Relaxed structures: Co2NiAl

One point defect at a time was put into Co2NiAl: Al-on-Co antisite (site 1 of 2); Ni-on-Co antisite (site 2 of 2); Ni vacancy. The perfect cell has 32 atoms. Its lattice was held, and the atoms relaxed.

A neutral Al-on-Co antisite (site 1 of 2) in Co2NiAl (I-4m2), 32-atom cell, spin-polarized, relaxed in PBEsol:
{"group": "I-4m2", "cell": {"a": 7.252, "c": 13.311}, "sites": [["Al", "2a", 0, 0, 0], ["Al", "8i", 0, 0.2509, 0.3751], ["Al", "8i", 0, 0.2605, 0.8703], ["Co", "2b", 0, 0, 0.5], ["Co", "4f", 0, 0.5, 0.0016], ["Co", "8h", 0.2487, 0.2513, 0.25], ["Co", "8i", 0, 0.2456, 0.6249], ["Co", "8i", 0, 0.2504, 0.1272], ["Ni", "2c", 0, 0.5, 0.25], ["Ni", "2d", 0, 0.5, 0.75], ["Ni", "4e", 0, 0, 0.2493], ["Ni", "8g", 0.2477, 0.2477, 0]]}

A neutral Ni-on-Co antisite (site 2 of 2) in Co2NiAl (I-4m2), 32-atom cell, spin-polarized, relaxed in PBEsol:
{"group": "I-4m2", "cell": {"a": 7.252, "c": 13.311}, "sites": [["Al", "2c", 0, 0.5, 0.25], ["Al", "2d", 0, 0.5, 0.75], ["Al", "4e", 0, 0, 0.2504], ["Al", "8g", 0.2491, 0.2491, 0], ["Co", "2b", 0, 0, 0.5], ["Co", "4f", 0, 0.5, 0.5003], ["Co", "8h", 0.2498, 0.2502, 0.25], ["Co", "8i", 0, 0.2499, 0.3753], ["Co", "8i", 0, 0.251, 0.8736], ["Ni", "2a", 0, 0, 0], ["Ni", "8i", 0, 0.249, 0.1249], ["Ni", "8i", 0, 0.2499, 0.6248]]}

A neutral Ni vacancy in Co2NiAl (I-4m2), 32-atom cell, spin-polarized, relaxed in PBEsol:
{"group": "I-4m2", "cell": {"a": 7.252, "c": 13.311}, "sites": [["Al", "8i", 0, 0.243, 0.6204], ["Al", "8i", 0, 0.2497, 0.1264], ["Co", "2c", 0, 0.5, 0.25], ["Co", "2d", 0, 0.5, 0.75], ["Co", "4e", 0, 0, 0.252], ["Co", "8g", 0.2464, 0.2464, 0], ["Co", "8i", 0, 0.2478, 0.3796], ["Co", "8i", 0, 0.2507, 0.8738], ["Ni", "2a", 0, 0, 0], ["Ni", "4f", 0, 0.5, 0.5008], ["Ni", "8h", 0.2499, 0.2501, 0.75]]}
